Trigonal Ga4PBi3 from first principles

Ga4PBi3 was built from Ga4PAs3 (R3m; itself made from GaAs by substitution) by replacing As by Bi.

How was it computed?
We optimised the atoms and lattice with plane-wave r2SCAN in our DFT code, keeping the symmetry. For comparison we relaxed it with PBEsol (our DFT code) and the machine-learned potential PET-MAD-S 1.6.

Computing times, on virtual CPUs of a shared AMD EPYC server
Method | k-points | One run
r2SCAN (our DFT code) | 10×10×10 | 4.3 min on 1 CPU
r2SCAN (VASP) | 10×10×10 | not given
PBEsol (our DFT code) | 10×10×10 | 2.5 min on 1 CPU
HSE06 (our DFT code) | 10×10×10 | 2 min on 16 CPUs
PET-MAD-S 1.6 | n/a | under 1 s on 1 CPU
One run is the wall time to compute the 8-atom cell from scratch, at fixed geometry with those k-points, plus any analysis of its bands, orbitals and charges, which differs between methods.

The formation energy's elemental references include orthorhombic P. The density of states is a broadened average over interpolated bands, and can be 20% or more from the value at the Fermi level itself.

Where are the atoms?
The crystal is trigonal (R3m). Its primitive cell in POSCAR format:
Ga4PBi3
1.0
4.3376 0 0
-2.1688 -3.7565 0
0 2.5043 -14.2042
P Ga Bi
1 4 3
Direct
0.8123 0.6246 0.4369
0.0025 0.005 0.0075
0.7569 0.5138 0.2707
0.4934 0.9869 0.4803
0.248 0.496 0.744
0.0664 0.1328 0.1993
0.5582 0.1164 0.6746
0.3123 0.6245 0.9368

What does the calculation predict?
Property | Method and value
Formation energy (eV/atom) | r2SCAN gives −0.051, PBEsol gives 0.026, PET-MAD-S 1.6 gives −0.055
Volume per atom (Å³) | r2SCAN gives 28.93, PBEsol gives 28.64, PET-MAD-S 1.6 gives 29.04
Bulk modulus (GPa) | PET-MAD-S 1.6 gives 47
Density of states at E_F (states/eV per atom) | r2SCAN gives 0.09, PBEsol gives 0.12
Highest phonon at Γ (cm⁻¹) | PBEsol gives 322, PET-MAD-S 1.6 gives 330

It has no band gap in r2SCAN. It has none in HSE06 either.

What is known of its stability?
At 0 K, PBEsol finds no imaginary vibration at the zone centre.